Relaxed structures: K2AuSb

In K2AuSb, one Au atom in 8 was replaced by Mg or Cd. All runs used one cell of 32 atoms, in which the atoms and the lattice relaxed.

K2AuSb (Cmcm), relaxed in r2SCAN:
{"group": "Cmcm", "cell": {"a": 10.473, "b": 7.896, "c": 6.575}, "sites": [["Au", "4a", 0, 0, 0], ["K", "8g", 0.1692, 0.3326, 0.25], ["Sb", "4c", 0, 0.2648, 0.75]]}

K2AuSb (Cmcm), relaxed in PBEsol:
{"group": "Cmcm", "cell": {"a": 10.396, "b": 7.872, "c": 6.423}, "sites": [["Au", "4a", 0, 0, 0], ["K", "8g", 0.1708, 0.3353, 0.25], ["Sb", "4c", 0, 0.2671, 0.75]]}

Mg substituting for Au in K2AuSb (Cmcm), 1 in 8, relaxed in r2SCAN:
{"group": "P2/m", "cell": {"a": 10.329, "b": 10.476, "c": 10.332, "beta": 103.17}, "sites": [["Au", "1e", 0.5, 0.5, 0], ["Au", "1f", 0, 0.5, 0.5], ["Au", "1g", 0.5, 0, 0.5], ["Au", "2m", 0.2221, 0, 0.2129], ["Au", "2n", 0.2562, 0.5, 0.7547], ["K", "4o", 0.0404, 0.3324, 0.211], ["K", "4o", 0.2107, 0.1676, 0.5375], ["K", "4o", 0.3097, 0.177, 0.9442], ["K", "4o", 0.4509, 0.331, 0.295], ["Mg", "1a", 0, 0, 0], ["Sb", "2m", 0.0247, 0, 0.7405], ["Sb", "2m", 0.4861, 0, 0.2406], ["Sb", "2n", 0.2431, 0.5, 0.0099], ["Sb", "2n", 0.2572, 0.5, 0.4974]]}

Mg substituting for Au in K2AuSb (Cmcm), 1 in 8, relaxed in PBEsol:
{"group": "P2/m", "cell": {"a": 10.213, "b": 10.41, "c": 10.224, "beta": 103.62}, "sites": [["Au", "1e", 0.5, 0.5, 0], ["Au", "1f", 0, 0.5, 0.5], ["Au", "1g", 0.5, 0, 0.5], ["Au", "2m", 0.2248, 0, 0.2181], ["Au", "2n", 0.2575, 0.5, 0.7552], ["K", "4o", 0.0407, 0.3319, 0.2106], ["K", "4o", 0.2103, 0.1697, 0.5388], ["K", "4o", 0.309, 0.1786, 0.944], ["K", "4o", 0.4502, 0.3301, 0.2953], ["Mg", "1a", 0, 0, 0], ["Sb", "2m", 0.0237, 0, 0.7379], ["Sb", "2m", 0.4888, 0, 0.2395], ["Sb", "2n", 0.2418, 0.5, 0.0112], ["Sb", "2n", 0.2585, 0.5, 0.4966]]}

Cd substituting for Au in K2AuSb (Cmcm), 1 in 8, relaxed in r2SCAN:
{"group": "P2/m", "cell": {"a": 10.307, "b": 10.476, "c": 10.327, "beta": 102.42}, "sites": [["Au", "1e", 0.5, 0.5, 0], ["Au", "1f", 0, 0.5, 0.5], ["Au", "1g", 0.5, 0, 0.5], ["Au", "2m", 0.2209, 0, 0.2298], ["Au", "2n", 0.2473, 0.5, 0.7462], ["Cd", "1a", 0, 0, 0], ["K", "4o", 0.0527, 0.175, 0.6937], ["K", "4o", 0.21, 0.3317, 0.041], ["K", "4o", 0.2939, 0.3311, 0.4527], ["K", "4o", 0.4616, 0.1686, 0.787], ["Sb", "2m", 0.2413, 0, 0.4913], ["Sb", "2m", 0.2615, 0, 0.9793], ["Sb", "2n", 0.0089, 0.5, 0.2431], ["Sb", "2n", 0.4953, 0.5, 0.2569]]}

Cd substituting for Au in K2AuSb (Cmcm), 1 in 8, relaxed in PBEsol:
{"group": "P2/m", "cell": {"a": 10.192, "b": 10.41, "c": 10.208, "beta": 103.03}, "sites": [["Au", "1e", 0.5, 0.5, 0], ["Au", "1f", 0, 0.5, 0.5], ["Au", "1g", 0.5, 0, 0.5], ["Au", "2m", 0.2256, 0, 0.2326], ["Au", "2n", 0.2465, 0.5, 0.7448], ["Cd", "1a", 0, 0, 0], ["K", "4o", 0.0526, 0.1768, 0.6941], ["K", "4o", 0.2094, 0.3314, 0.0414], ["K", "4o", 0.2946, 0.3301, 0.4518], ["K", "4o", 0.4599, 0.1708, 0.7879], ["Sb", "2m", 0.2401, 0, 0.4944], ["Sb", "2m", 0.2628, 0, 0.9805], ["Sb", "2n", 0.0105, 0.5, 0.2419], ["Sb", "2n", 0.4945, 0.5, 0.2582]]}
